Relaxed structures: ZrO2

A uniaxial stress strained ZrO2 along [001]. Positive strain is tensile. The atoms and the rest of the lattice relaxed, so that the only stress is the imposed one.

ZrO2 (Pca21), +0.75% uniaxial strain along [001], relaxed in PBE (Quantum ESPRESSO):
{"group": "Pca2_1", "cell": {"a": 5.317, "b": 5.088, "c": 5.167}, "sites": [["O", "4a", 0.1361, 0.9357, 0.1038], ["O", "4a", 0.2256, 0.4655, 0.5018], ["Zr", "4a", 0.0308, 0.7342, 0.7504]]}

ZrO2 (Pca21), +1.5% uniaxial strain along [001], relaxed in PBE (Quantum ESPRESSO):
{"group": "Pca2_1", "cell": {"a": 5.311, "b": 5.077, "c": 5.205}, "sites": [["O", "4a", 0.1365, 0.9364, 0.1033], ["O", "4a", 0.2253, 0.4656, 0.5019], ["Zr", "4a", 0.031, 0.7341, 0.7507]]}

ZrO2 (Pca21), +2.25% uniaxial strain along [001], relaxed in PBE (Quantum ESPRESSO):
{"group": "Pca2_1", "cell": {"a": 5.304, "b": 5.066, "c": 5.244}, "sites": [["O", "4a", 0.1367, 0.9368, 0.1032], ["O", "4a", 0.225, 0.4655, 0.5019], ["Zr", "4a", 0.0312, 0.734, 0.7509]]}

ZrO2 (Pca21), +2.25% uniaxial strain along [001], other dimensions held, relaxed in PBE (Quantum ESPRESSO):
{"group": "Pca2_1", "cell": {"a": 5.325, "b": 5.099, "c": 5.244}, "sites": [["O", "4a", 0.1379, 0.9391, 0.1011], ["O", "4a", 0.2218, 0.468, 0.5027], ["Zr", "4a", 0.0308, 0.7349, 0.7522]]}
